Relaxed structures: Ga4Se3S

One point defect at a time was put into strained Ga4Se3S: Ga-on-S antisite; Se vacancy (site 3 of 3); S interstitial. The perfect cell has 32 atoms. Its lattice was held, and the atoms relaxed.

Ga4Se3S (P3m1), under -2.4% of biaxial strain in the (0001) plane, relaxed in PBE+D3(BJ) (VASP):
{"group": "P3m1", "cell": {"a": 3.639, "c": 15.95}, "sites": [["Ga", "1a", 0, 0, 0.0743], ["Ga", "1a", 0, 0, 0.9215], ["Ga", "1c", "2/3", "1/3", 0.4282], ["Ga", "1c", "2/3", "1/3", 0.5813], ["S", "1b", "1/3", "2/3", 0.6482], ["Se", "1b", "1/3", "2/3", 0.3505], ["Se", "1c", "2/3", "1/3", 0.1521], ["Se", "1c", "2/3", "1/3", 0.8439]]}

A neutral Ga-on-S antisite in Ga4Se3S (P3m1), under -2.4% of biaxial strain in the (0001) plane, 32-atom cell, spin-polarized, relaxed in PBE+D3(BJ) (VASP):
{"group": "P3m1", "cell": {"a": 7.279, "c": 15.95}, "sites": [["Ga", "1a", 0, 0, 0.6658], ["Ga", "1b", "1/3", "2/3", 0.0677], ["Ga", "1b", "1/3", "2/3", 0.9124], ["Ga", "1c", "2/3", "1/3", 0.4316], ["Ga", "1c", "2/3", "1/3", 0.5854], ["Ga", "3d", 0.1682, 0.3365, 0.433], ["Ga", "3d", 0.1689, 0.3377, 0.5876], ["Ga", "3d", 0.3328, 0.1664, 0.0701], ["Ga", "3d", 0.3335, 0.1667, 0.9171], ["S", "3d", 0.5002, 0.0005, 0.6528], ["Se", "1a", 0, 0, 0.3567], ["Se", "1c", "2/3", "1/3", 0.1476], ["Se", "1c", "2/3", "1/3", 0.8397], ["Se", "3d", 0.1636, 0.3272, 0.8366], ["Se", "3d", 0.1674, 0.3349, 0.1472], ["Se", "3d", 0.5003, 0.0005, 0.3532]]}

A neutral Se vacancy (site 3 of 3) in Ga4Se3S (P3m1), under -2.4% of biaxial strain in the (0001) plane, 32-atom cell, relaxed in PBE+D3(BJ) (VASP):
{"group": "P3m1", "cell": {"a": 7.279, "c": 15.95}, "sites": [["Ga", "1b", "1/3", "2/3", 0.0784], ["Ga", "1b", "1/3", "2/3", 0.925], ["Ga", "1c", "2/3", "1/3", 0.4244], ["Ga", "1c", "2/3", "1/3", 0.5772], ["Ga", "3d", 0.1477, 0.2954, 0.4245], ["Ga", "3d", 0.163, 0.326, 0.5799], ["Ga", "3d", 0.3335, 0.1667, 0.9227], ["Ga", "3d", 0.3336, 0.1668, 0.0756], ["S", "1a", 0, 0, 0.6528], ["S", "3d", 0.5, 0, 0.6442], ["Se", "1c", "2/3", "1/3", 0.1535], ["Se", "1c", "2/3", "1/3", 0.8449], ["Se", "3d", 0.0037, 0.5019, 0.3506], ["Se", "3d", 0.1652, 0.3305, 0.1545], ["Se", "3d", 0.1675, 0.335, 0.8458]]}

A neutral S interstitial in Ga4Se3S (P3m1), under -2.4% of biaxial strain in the (0001) plane, 32-atom cell, relaxed in PBE+D3(BJ) (VASP):
33
Lattice="-3.6393 -6.3034 0 7.2786 0 0 0 0 15.9501" pbc="T T T"
Ga -0.039 -6.135 0.926
Ga -1.767 -3.182 0.917
Ga 1.654 -3.202 0.926
Ga 3.607 -6.285 1.041
S 3.574 -2.064 1.645
Se -1.855 -5.207 2.272
Se 1.784 -5.232 2.292
Se -0.058 -2.093 2.272
Se 2.816 -1.626 3.807
Se 0.116 -4.27 5.648
Se 3.752 -4.255 5.676
Se 5.561 -1.122 5.676
Se 1.892 -1.092 6.1
Ga 1.937 -5.321 6.914
Ga -1.707 -5.146 7.011
Ga -0.036 -2.252 7.011
Ga 3.84 -2.217 7.014
Ga -1.714 -5.26 9.424
Ga 1.905 -5.302 9.359
Ga 0.059 -2.189 9.424
Ga 3.778 -2.182 9.422
S 1.915 -1.106 10.376
S 0.116 -4.269 10.502
S 3.711 -4.272 10.473
S 5.555 -1.078 10.473
Se 1.823 -5.255 13.25
Se -1.886 -5.239 13.249
Se -0.045 -2.051 13.249
Se 3.572 -2.062 13.333
Ga -0.037 -6.212 14.466
Ga 1.723 -3.166 14.466
Ga 5.431 -3.135 14.46
Ga 3.611 -6.287 14.551
